Relaxed structures: Ba4Zr3O10

In Ba4Zr3O10, one Ba atom in 8 (9-fold site) was replaced by Na, Ca or Cs. All runs used one cell of 34 atoms, in which the atoms and the lattice relaxed.

Na substituting for Ba (9-fold site) in Ba4Zr3O10 (I4/mmm), 1 in 8, spin-polarized, relaxed in r2SCAN:
34
Lattice="-4.1963 4.1963 0 -4.1965 -4.1965 0 2.0982 2.0982 15.0854" pbc="T T T"
O -4.196 -2.099 0.008
O -6.295 0.001 0.008
O -2.098 -0.001 0.008
O -4.197 2.099 0.008
Ba -2.098 -2.098 2.106
O -4.196 0 2.099
O 0 0 2.097
Ba -2.098 2.098 2.102
O -4.196 -2.1 4.192
O -6.296 0 4.192
O -2.097 0 4.192
Zr 0 0 4.234
O -4.196 2.099 4.192
Zr -4.196 0 4.27
Ba -2.098 -2.098 6.207
Ba -2.098 2.098 6.208
O -4.196 0 6.319
O 0 0 6.31
O -2.098 -2.098 8.771
O -2.098 2.098 8.772
Na -4.196 0 8.871
Ba 0 0 8.922
Zr -2.098 -2.098 10.784
Zr -2.098 2.098 10.786
O -2.073 0 10.929
O -4.196 2.123 10.929
O 0 2.073 10.929
O -2.123 4.196 10.929
Ba -4.196 0 12.905
O -2.098 -2.098 12.992
Ba 0 0 12.953
O -2.098 2.098 12.994
Zr -2.098 -2.098 15.068
Zr -2.098 2.098 15.079

Na substituting for Ba (9-fold site) in Ba4Zr3O10 (I4/mmm), 1 in 8, spin-polarized, relaxed in PBEsol:
34
Lattice="-4.1735 4.1735 0 -4.1736 -4.1736 0 2.0868 2.0868 14.9596" pbc="T T T"
O -4.173 -2.087 0.018
O -6.261 0 0.018
O -2.086 -0.001 0.018
O -4.174 2.087 0.018
Ba -2.087 -2.087 2.082
O -4.174 0 2.09
O 0 0 2.086
Ba -2.087 2.087 2.078
O -4.173 -2.089 4.162
O -6.262 0 4.162
Zr -4.174 0 4.238
O -2.085 0 4.162
Zr 0 0 4.205
O -4.174 2.088 4.162
Ba -2.087 -2.087 6.145
Ba -2.087 2.087 6.145
O -4.174 0 6.28
O 0 0 6.276
O -2.087 -2.087 8.679
O -2.087 2.087 8.681
Na -4.174 0 8.763
Ba 0 0 8.854
Zr -2.087 -2.087 10.689
Zr -2.087 2.087 10.691
O -2.058 0 10.845
O -4.174 2.115 10.845
O 0 2.058 10.845
O -2.115 4.174 10.845
Ba -4.174 0 12.788
Ba 0 0 12.837
O -2.087 -2.087 12.879
O -2.087 2.087 12.882
Zr -2.087 -2.087 14.939
Zr -2.087 2.087 14.95

Na substituting for Ba (9-fold site) in Ba4Zr3O10 (I4/mmm), 1 in 8, spin-polarized, relaxed in r2SCAN+rVV10:
34
Lattice="-4.184 4.184 0 -4.1841 -4.1841 0 2.0921 2.0921 15.03" pbc="T T T"
O -4.183 -2.093 0.009
O -6.277 0.001 0.009
O -2.092 -0.001 0.009
O -4.185 2.092 0.009
Ba -2.092 -2.092 2.095
O -4.184 0 2.095
O 0 0 2.09
Ba -2.092 2.092 2.09
O -4.184 -2.093 4.176
O -6.277 0 4.176
O -2.091 0 4.176
Zr 0 0 4.219
O -4.184 2.093 4.176
Zr -4.184 0 4.256
Ba -2.092 -2.092 6.183
Ba -2.092 2.092 6.184
O -4.184 0 6.308
O 0 0 6.293
O -2.092 -2.092 8.731
O -2.092 2.092 8.732
Na -4.184 0 8.835
Ba 0 0 8.887
Zr -2.092 -2.092 10.745
Zr -2.092 2.092 10.747
O -2.068 0 10.891
O -4.184 2.116 10.891
O 0 2.068 10.891
O -2.116 4.184 10.891
O -2.092 -2.092 12.94
Ba -4.184 0 12.862
Ba 0 0 12.909
O -2.092 2.092 12.943
Zr -2.092 -2.092 15.012
Zr -2.092 2.092 15.024

Ca substituting for Ba (9-fold site) in Ba4Zr3O10 (I4/mmm), 1 in 8, relaxed in r2SCAN:
34
Lattice="-4.1982 4.1969 -0.0113 -4.1963 -4.1951 -0.013 2.1415 2.1005 14.9459" pbc="T T T"
Zr -4.201 -0.006 0.002
O -2.101 0.052 0.029
O -4.145 -2.095 0.119
Ba -2.098 -2.094 2.091
O -4.25 0.094 2.101
Ba -2.106 2.102 2.087
O -4.164 4.104 2.079
O -4.221 -2.09 4.122
O -2.117 -0.006 4.134
O -6.306 0.009 4.237
Zr -0.013 -0.001 4.214
Zr -4.205 0.006 4.251
O -4.21 2.097 4.256
Ba -2.119 -2.085 6.152
Ba -2.099 2.086 6.152
O -0.099 0.061 6.273
O -4.144 -0.047 6.378
O -6.05 1.74 8.669
O -1.914 2.477 8.684
Ba -4.164 4.191 8.815
Ca -4.527 -0.014 8.884
O -2.359 0.006 10.395
Zr -2.096 -2.082 10.703
O 0.026 1.919 10.737
Zr -2.101 2.088 10.711
O -4.171 2.3 10.787
O -1.895 4.203 10.913
O -2.083 -1.92 12.823
Ba -4.173 0.006 12.844
O -2.027 1.931 12.83
Ba -4.136 4.204 12.876
O -2.104 4.202 14.81
Zr -2.055 -2.081 14.93
O -4.156 2.056 14.893

Ca substituting for Ba (9-fold site) in Ba4Zr3O10 (I4/mmm), 1 in 8, relaxed in PBEsol:
34
Lattice="-4.1782 4.1732 -0.0119 -4.1721 -4.1671 -0.0155 2.1348 2.09 14.816" pbc="T T T"
Zr -4.178 -0.002 0.001
O -2.088 0.08 0.055
O -4.094 -2.079 0.167
Ba -2.078 -2.076 2.075
O -4.258 0.145 2.086
Ba -2.093 2.092 2.07
O -4.116 4.028 2.064
O -4.202 -2.075 4.048
O -2.104 -0.011 4.071
O -6.272 0.018 4.232
Zr -4.18 0.009 4.221
Zr -0.009 -0.001 4.183
O -4.182 2.088 4.269
Ba -2.11 -2.062 6.096
Ba -2.073 2.066 6.095
O -0.138 0.106 6.232
O -4.094 -0.084 6.332
O -5.992 1.717 8.578
O -1.929 2.496 8.596
Ba -4.127 4.16 8.741
Ca -4.492 -0.022 8.788
O -2.364 0.01 10.26
Zr -2.079 -2.065 10.6
O 0.025 1.898 10.619
Zr -2.089 2.072 10.611
O -4.15 2.31 10.716
O -1.882 4.182 10.844
O -2.089 -1.86 12.706
Ba -4.147 0.012 12.727
O -1.99 1.881 12.714
Ba -4.113 4.185 12.758
O -2.111 4.181 14.636
O -4.128 2.022 14.734
Zr -2.036 -2.063 14.796

Ca substituting for Ba (9-fold site) in Ba4Zr3O10 (I4/mmm), 1 in 8, relaxed in r2SCAN+rVV10:
34
Lattice="-4.1859 4.1837 -0.0108 -4.1834 -4.1813 -0.0133 2.1346 2.095 14.897" pbc="T T T"
Zr -4.188 -0.006 0.003
O -2.094 0.055 0.033
O -4.129 -2.087 0.125
Ba -2.091 -2.087 2.085
O -4.24 0.098 2.097
Ba -2.099 2.095 2.081
O -4.148 4.086 2.074
O -4.208 -2.083 4.105
O -2.11 -0.006 4.117
O -6.286 0.009 4.225
Zr -4.192 0.006 4.239
Zr -0.013 -0.001 4.2
O -4.198 2.09 4.244
Ba -2.113 -2.078 6.133
Ba -2.095 2.08 6.134
O -0.099 0.062 6.258
O -4.126 -0.047 6.369
O -6.028 1.736 8.635
O -1.909 2.471 8.65
Ca -4.498 -0.013 8.848
Ba -4.153 4.179 8.785
O -2.366 0.008 10.35
Zr -2.09 -2.074 10.665
O 0.022 1.912 10.703
Zr -2.096 2.082 10.674
O -4.163 2.298 10.758
O -1.894 4.191 10.882
O -2.08 -1.905 12.78
Ba -4.161 0.008 12.8
O -2.02 1.92 12.788
Ba -4.124 4.193 12.833
O -4.143 2.048 14.843
O -2.1 4.19 14.758
Zr -2.049 -2.073 14.88

Cs substituting for Ba (9-fold site) in Ba4Zr3O10 (I4/mmm), 1 in 8, spin-polarized, relaxed in r2SCAN:
34
Lattice="-4.2025 4.2025 0 -4.2025 -4.2025 0 2.1013 2.1013 15.3506" pbc="T T T"
Zr -4.203 0 0.003
Zr 0 0 0.016
Ba -2.101 -2.101 2.093
O -4.203 0 2.086
O 0 0 2.111
Ba -2.101 2.101 2.089
O -4.202 -2.109 4.214
O -6.312 0 4.214
Zr -4.203 0 4.23
O -2.093 0 4.214
O -4.203 2.109 4.214
Zr 0 0 4.259
Ba -2.101 -2.101 6.208
O -4.203 0 6.238
Ba -2.101 2.101 6.208
O 0 0 6.376
O -2.101 -2.101 8.998
Cs -4.203 0 8.996
O -2.101 2.101 8.996
Ba 0 0 9.156
Zr -2.101 -2.101 11.149
Zr -2.101 2.101 11.142
O -2.055 0 11.18
O -4.203 2.148 11.18
O 0 2.055 11.18
O -2.148 4.203 11.18
O -2.101 -2.101 13.248
Ba -4.203 0 13.243
O -2.101 2.101 13.242
Ba 0 0 13.259
O -2.104 -0.001 15.347
O -4.203 2.099 15.347
O 0.001 2.104 15.347
O -2.099 4.203 15.347

Cs substituting for Ba (9-fold site) in Ba4Zr3O10 (I4/mmm), 1 in 8, spin-polarized, relaxed in PBEsol:
34
Lattice="-4.1803 4.1803 0 -4.1821 -4.1821 0 2.0911 2.0911 15.1799" pbc="T T T"
O -4.184 -2.092 0.011
O -6.272 -0.004 0.011
O -2.09 0.002 0.011
Zr 0 0 0.002
O -4.178 2.09 0.011
Ba -2.091 -2.091 2.068
O -4.181 -0.001 2.076
O 0 0 2.1
Ba -2.09 2.09 2.064
O -4.181 -2.098 4.184
O -6.279 -0.001 4.184
Zr -4.181 -0.001 4.189
O -2.084 -0.001 4.184
Zr 0 0 4.225
O -4.181 2.096 4.184
Ba -2.091 -2.091 6.152
O -4.181 -0.001 6.2
Ba -2.09 2.09 6.154
O 0 0 6.334
O -2.091 -2.091 8.878
Cs -4.181 -0.001 8.9
O -2.09 2.09 8.876
Ba 0 0 9.032
Zr -2.091 -2.091 10.974
Zr -2.09 2.09 10.957
O -2.044 -0.001 11.063
O 0.001 2.044 11.063
O -4.181 2.137 11.063
O -2.137 4.181 11.063
O -2.091 -2.091 13.098
Ba -4.181 -0.001 13.057
Ba 0 0 13.076
O -2.09 2.09 13.091
Zr -2.09 2.09 15.163

Cs substituting for Ba (9-fold site) in Ba4Zr3O10 (I4/mmm), 1 in 8, spin-polarized, relaxed in r2SCAN+rVV10:
34
Lattice="-4.1904 4.1904 0 -4.1901 -4.1901 0 2.0951 2.0951 15.2859" pbc="T T T"
O -4.193 -2.096 0
O -6.286 -0.002 0
Zr -4.19 0 0
O -2.094 0.003 0
Zr 0 0 0.013
O -4.188 2.096 0
Ba -2.095 -2.095 2.089
O -4.19 0 2.081
O 0 0 2.107
Ba -2.095 2.095 2.085
O -4.19 -2.103 4.198
O -6.293 0.001 4.198
Zr -4.19 0 4.214
O -2.087 0 4.198
Zr 0 0 4.245
O -4.191 2.103 4.198
Ba -2.095 -2.095 6.194
O -4.19 0 6.224
Ba -2.095 2.095 6.193
O 0 0 6.362
O -2.095 -2.095 8.948
O -2.095 2.095 8.945
Cs -4.19 0 8.959
Ba 0 0 9.107
Zr -2.095 -2.095 11.091
O -2.05 0 11.131
O 0 2.05 11.131
O -4.19 2.141 11.131
Zr -2.095 2.095 11.084
O -2.141 4.19 11.131
O -2.095 -2.095 13.189
Ba -4.19 0 13.177
Ba 0 0 13.196
O -2.095 2.095 13.183
